Ti2IrB2 (P4/mbm)

Ti2IrB2 was built from Ti2RuB2 (P4/mbm) by replacing Ru by Ir.

r2SCAN: meta-GGA DFT (our DFT code), gave the structure
HSE06: hybrid DFT (our DFT code), at the r2SCAN geometry
PBEsol: plane-wave DFT (our DFT code), relaxed for itself
SevenNet-0: machine-learned potential, relaxed for itself

Computing times, on virtual CPUs of a shared AMD EPYC server
Method | k-points | One run
r2SCAN (our DFT code) | 6×6×10 | 42 s on 1 CPU
PBEsol (our DFT code) | 6×6×10 | 26 s on 1 CPU
rMS-RPBEl (VASP) | 6×6×10 | not given
TPSS (VASP) | 6×6×10 | not given
HSE06 (our DFT code) | 6×6×10 | 47 s on 6 CPUs
SevenNet-0 | n/a | under 1 s on 1 CPU
One run is the wall time to compute the 10-atom cell from scratch, at fixed geometry with those k-points, plus any analysis of its bands, orbitals and charges, which differs between methods.

A machine-learned potential finds that this structure, once disturbed, distorts and gains at least 9 meV per atom. HSE06 tends to make a metal's bands too wide and its moments too large, so a GGA is often nearer to measurement. The density of states is a broadened average over interpolated bands, and can be 20% or more from the value at the Fermi level itself.

The crystal is tetragonal (P4/mbm). Its primitive cell in POSCAR format:
Ti2IrB2
1.0
5.7197 0 0
0 5.7197 0
0 0 3.3851
B Ti Ir
4 4 2
Direct
0.3874 0.8874 0.5
0.6126 0.1126 0.5
0.1126 0.3874 0.5
0.8874 0.6126 0.5
0.1748 0.6748 0
0.8252 0.3252 0
0.3252 0.1748 0
0.6748 0.8252 0
0 0 0.5
0.5 0.5 0.5

Property | r2SCAN | HSE06 | PBEsol | SevenNet-0
Formation energy (eV/atom) | −1.030 | n/a | −1.002 | −0.905
Volume per atom (Å³) | 11.07 | n/a | 10.89 | 11.23
Bulk modulus (GPa) | n/a | n/a | 264 | 259
Density of states at E_F (states/eV per atom) | 0.42 | 0.35 | 0.44 | n/a
Shear modulus (GPa) | n/a | n/a | 194 | 89
Debye temperature from elasticity (K) | n/a | n/a | 673 | 465
Highest phonon at Γ (cm⁻¹) | n/a | n/a | 716 | 604

It has no band gap in r2SCAN, and the states at the Fermi level are mainly Ti d. It has none in HSE06 either.

At 0 K, PBEsol finds no imaginary vibration at the zone centre, though SevenNet-0 finds it unstable, with imaginary vibration in a supercell of 20 atoms (down to 47i cm⁻¹).